Relaxed structures: WOS

Films of WOS with (100) faces were cut to different thicknesses. Each has the bulk's composition, and bare surfaces. Indices refer to the conventional cell of the ordered crystal (Cmmm). The in-plane lattice was held at the bulk's, and all atoms relaxed.

The (100) surface of WOS (Cmmm), 6.9 Å film, relaxed in PBEsol (VASP):
12
Lattice="8.4075 0 0 0 2.9161 0 0 0 19.3884" pbc="T T F"
O 0 0 6.305
W 0 1.458 7.549
S 2.477 1.458 7.767
S 5.931 1.458 7.767
W 4.204 0 8.429
O 0 0 9.069
O 4.204 0 10.319
W 0 0 10.959
S 1.727 1.458 11.621
S 6.68 1.458 11.621
W 4.204 1.458 11.84
O 4.204 0 13.083

The (100) surface of WOS (Cmmm), 10.4 Å film, relaxed in PBEsol (VASP):
18
Lattice="8.4075 0 0 0 2.9161 0 0 0 22.8456" pbc="T T F"
O 0 0 6.648
S 2.41 1.458 7.725
S 5.998 1.458 7.725
W 0 1.458 7.881
W 4.204 0 8.105
O 0 0 9.356
O 4.204 0 9.961
W 0 0 11.423
S 1.87 1.458 11.423
W 4.204 1.458 11.423
S 6.537 1.458 11.423
O 4.204 0 12.884
O 0 0 13.49
W 4.204 0 14.741
W 0 1.458 14.965
S 2.41 1.458 15.121
S 5.998 1.458 15.121
O 0 0 16.198

The (100) surface of WOS (Cmmm), 13.8 Å film, relaxed in PBEsol (VASP):
24
Lattice="8.4075 0 0 0 2.9161 0 0 0 26.3028" pbc="T T F"
O 0 0 6.48
W 0 1.458 7.707
S 2.449 1.458 7.72
S 5.958 1.458 7.72
W 4.204 0 8.264
O 0 0 9.181
O 4.204 0 10.118
W 0 0 11.201
S 1.871 1.458 11.369
S 6.536 1.458 11.369
W 4.204 1.458 11.642
O 4.204 0 13.071
O 0 0 13.232
W 0 1.458 14.661
S 2.332 1.458 14.934
S 6.075 1.458 14.934
W 4.204 0 15.101
O 0 0 16.185
O 4.204 0 17.122
W 0 0 18.039
S 1.754 1.458 18.582
W 4.204 1.458 18.595
S 6.653 1.458 18.582
O 4.204 0 19.822
